Relaxed structures: MgZnO2

In MgZnO2, every Zn atom was replaced by Co, Cu or Sn. Each began in the structure of MgZnO2, and the atoms and the lattice relaxed within its symmetry.

MgCoO2 (P3m1), spin-polarized, relaxed in PBEsol (GPAW):
{"group": "P3m1", "cell": {"a": 3.242, "c": 5.102}, "sites": [["Co", "1c", "2/3", "1/3", 0.995], ["Mg", "1a", 0, 0, 0.4876], ["O", "1a", 0, 0, 0.8795], ["O", "1c", "2/3", "1/3", 0.3807]]}

MgCuO2 (P-6m2), unstable to distortion according to a learned potential, relaxed in PBEsol (GPAW):
{"group": "P-6m2", "cell": {"a": 3.484, "c": 4.136}, "sites": [["Cu", "1f", "2/3", "1/3", 0.5], ["Mg", "1a", 0, 0, 0], ["O", "1b", 0, 0, 0.5], ["O", "1e", "2/3", "1/3", 0]]}

MgSnO2 (P3m1), unstable to distortion according to a learned potential, relaxed in PBEsol (GPAW):
{"group": "P3m1", "cell": {"a": 3.322, "c": 6.349}, "sites": [["Mg", "1a", 0, 0, 0.4935], ["O", "1a", 0, 0, 0.8208], ["O", "1c", "2/3", "1/3", 0.4307], ["Sn", "1c", "2/3", "1/3", 0.9979]]}

MgSnO2 (P3m1), held on the lattice of MgZnO2, relaxed in PBEsol (GPAW):
{"group": "P3m1", "cell": {"a": 3.268, "c": 5.127}, "sites": [["Mg", "1a", 0, 0, 0.4439], ["O", "1a", 0, 0, 0.8226], ["O", "1c", "2/3", "1/3", 0.5064], ["Sn", "1c", "2/3", "1/3", 0.97]]}
